Orthorhombic Ca2MgAsSb from first principles

The starting structure is a calculated one from the Open Quantum Materials Database.

Method
r2SCAN: meta-GGA DFT (our DFT code), gave the structure
HSE06: hybrid DFT (VASP), at the r2SCAN geometry
PBEsol: plane-wave DFT (our DFT code), relaxed for itself
HISS+SOC: hybrid DFT (our DFT code), at the r2SCAN geometry

Computing times, on virtual CPUs of a shared Intel Xeon server
Method | k-points | One run
r2SCAN (our DFT code) | 6×4×6 | 3 min on 2 CPUs
PBEsol (our DFT code) | 6×4×6 | 3.4 min on 1 CPU
r2SCAN+rVV10 (VASP) | 6×4×6 | not given
HSE06 (VASP) | 4×2×4 | not given
HISS+SOC (our DFT code) | 4×2×4 | 10 min on 6 CPUs
One run is the wall time to compute the 10-atom cell from scratch, at fixed geometry with those k-points, plus any analysis of its bands, orbitals and charges, which differs between methods.

HISS is a doubly range-separated hybrid on PBE, with exact exchange only at middle range.

Structure
data_Ca2MgAsSb
_symmetry_space_group_name_H-M 'Cmc21'
_symmetry_Int_Tables_number 36
_cell_length_a 4.407
_cell_length_b 16.539
_cell_length_c 7.67
_cell_angle_alpha 90
_cell_angle_beta 90
_cell_angle_gamma 90
loop_
_atom_site_label
_atom_site_fract_x
_atom_site_fract_y
_atom_site_fract_z
Mg1 0 0.5997 0.3334
Ca1 0 0.0396 0.9987
Ca2 0 0.2105 0.63
As1 0 0.1758 0.245
Sb1 0 0.4324 0.2038

Properties
Property | Method and value
Band gap (eV) | r2SCAN gives 1.40, HSE06 gives 1.67, PBEsol gives 0.97, HISS+SOC gives 1.79
Formation energy (eV/atom) | r2SCAN gives −1.171, PBEsol gives −0.990
Volume per atom (Å³) | r2SCAN gives 27.96, PBEsol gives 27.13
Mean static permittivity | r2SCAN gives 14.9
Harmonic-mean electron mass (m_e) | r2SCAN gives 0.336
Harmonic-mean hole mass (m_e) | r2SCAN gives 0.70
Long-wavelength refractive index | r2SCAN gives 2.89

In r2SCAN the gap is indirect; the valence edge is mainly Sb p; the conduction edge is mainly Ca d. Local-orbital LDA in the program CP2K disagrees on the harmonic-mean hole mass, giving 0.90 m_e. r2SCAN+D4 in our DFT code has no result, as its dispersion term jumps near this geometry.

Stability
At 0 K, r2SCAN finds no imaginary vibration at the zone centre.